Relaxed structures: Sr2OsGaO6

In Sr2OsGaO6, every Sr atom was replaced by Ca or Ba. Each began in the structure of Sr2OsGaO6, and the atoms and the lattice relaxed within its symmetry.

Sr2OsGaO6 (Fm-3m), spin-polarized, not the ground state, unstable to distortion according to a learned potential, relaxed in r2SCAN:
{"group": "Fm-3m", "cell": {"a": 7.829}, "sites": [["Ga", "4b", 0, 0, 0.5], ["O", "24e", 0, 0, 0.2497], ["Os", "4a", 0, 0, 0], ["Sr", "8c", 0.25, 0.25, 0.25]]}

Sr2OsGaO6 (Fm-3m), spin-polarized, not the ground state, unstable to distortion according to a learned potential, relaxed in PBEsol:
{"group": "Fm-3m", "cell": {"a": 7.806}, "sites": [["Ga", "4b", 0, 0, 0.5], ["O", "24e", 0, 0, 0.2496], ["Os", "4a", 0, 0, 0], ["Sr", "8c", 0.25, 0.25, 0.25]]}

Ca2OsGaO6 (Fm-3m), spin-polarized, not the ground state, unstable to distortion according to a learned potential, relaxed in PBEsol:
{"group": "Fm-3m", "cell": {"a": 7.704}, "sites": [["Ca", "8c", 0.25, 0.25, 0.25], ["Ga", "4b", 0, 0, 0.5], ["O", "24e", 0, 0, 0.2504], ["Os", "4a", 0, 0, 0]]}

Ba2OsGaO6 (Fm-3m), spin-polarized, not the ground state, relaxed in PBEsol:
{"group": "Fm-3m", "cell": {"a": 7.961}, "sites": [["Ba", "8c", 0.25, 0.25, 0.25], ["Ga", "4b", 0, 0, 0.5], ["O", "24e", 0, 0, 0.2481], ["Os", "4a", 0, 0, 0]]}

Ba2OsGaO6 (Fm-3m), held on the lattice of Sr2OsGaO6, spin-polarized, relaxed in r2SCAN:
{"group": "Fm-3m", "cell": {"a": 7.829}, "sites": [["Ba", "8c", 0.25, 0.25, 0.25], ["Ga", "4b", 0, 0, 0.5], ["O", "24e", 0, 0, 0.2495], ["Os", "4a", 0, 0, 0]]}

Ba2OsGaO6 (Fm-3m), held on the lattice of Sr2OsGaO6, spin-polarized, relaxed in PBEsol:
{"group": "Fm-3m", "cell": {"a": 7.806}, "sites": [["Ba", "8c", 0.25, 0.25, 0.25], ["Ga", "4b", 0, 0, 0.5], ["O", "24e", 0, 0, 0.2494], ["Os", "4a", 0, 0, 0]]}
